Magnetic moments of Mn2Cu9Bi3 (Amm2)

The starting structure is that of Cu11Sb3 (Amm2), with the Cu on one of its sites replaced by Mn, and Sb replaced by Bi.

VASP relaxed the atoms and the lattice in PBE, with PBE PAW potentials (Mn_pv, Cu, Bi), a 520 eV cutoff, Gaussian smearing of 0.1 eV and 6×5×5 k-points along the computed cell's own vectors. The spins are collinear and spin–orbit coupling is left out, so no moment has an orbital part. An atom's moment is the part within a sphere round it, so the atoms' moments needn't add up to the cell's. In a test, such moments on V to Ni lay typically 0.2 to 0.4 μB from measured ordered moments. In a test, a search of spin orders like the one below ended with antiparallel spins for three in four known antiferromagnets, and with parallel ones for seven in eight ferromagnets.

Computing times, on virtual CPUs of a shared Intel Xeon server
Method | k-points | Work | Runs | Total CPU time
PBE (VASP) | 6×5×5 | 1 cell of 14 atoms, relaxed | 8 | 10 h
A total includes any relaxation, mostly from another method's geometry, and further runs for band edges, spin states, other properties or references, whose cells and meshes can differ.

The PBE formation energy is against the pure elements, each relaxed by the same method, and has no fitted corrections. In a test on known compounds, such values lay typically 0.05 eV per atom from measured enthalpies, and over 0.18 in one case of ten.

Property | Method and value
Net spin moment of the 14-atom cell | PBE gives 7.77 μB
Formation energy | PBE gives 0.193 eV/atom
Volume | PBE gives 16.46 Å³ per atom

In PBE the state given has parallel spins, and no gap or one of under 0.1 eV. Its spins started with sizes of 4 μB on Mn. The crystal was first relaxed from a start with parallel spins, and two other patterns of signs were then tried at that geometry. The first state is the one given. The nearest other had antiparallel spins that cancel, and lay 11 meV per atom of Mn above it. An order that wasn't tried may lie lower. The relaxation kept the symmetry of the atoms and their starting spins. Any distortions of under 0.02 Å were then averaged out.

As the formation energy is positive, the crystal is unstable against its elements in this method.

The crystal is orthorhombic, Amm2 (No. 38), with a = 4.237 Å, b = 19.372 Å, c = 5.616 Å. These and the sites are of the conventional cell, and the computed one has 14 atoms.

Element | Site | Position | Spin moment in PBE (μB)
Mn | 4e | 1/2, 0.2722, 0.1222 | 3.74
Cu | 2a | 0, 0, 0.7304 | −0.02
Cu | 4d | 0, 0.0754, 0.3667 | 0.00
Cu | 4d | 0, 0.2100, 0.3462 | 0.04
Cu | 4e | 1/2, 0.4331, 0.1240 | −0.01
Cu | 4e | 1/2, 0.1446, 0.2633 | 0.03
Bi | 2b | 1/2, 0, 0.1233 | 0.00
Bi | 4d | 0, 0.3540, 0.3708 | −0.07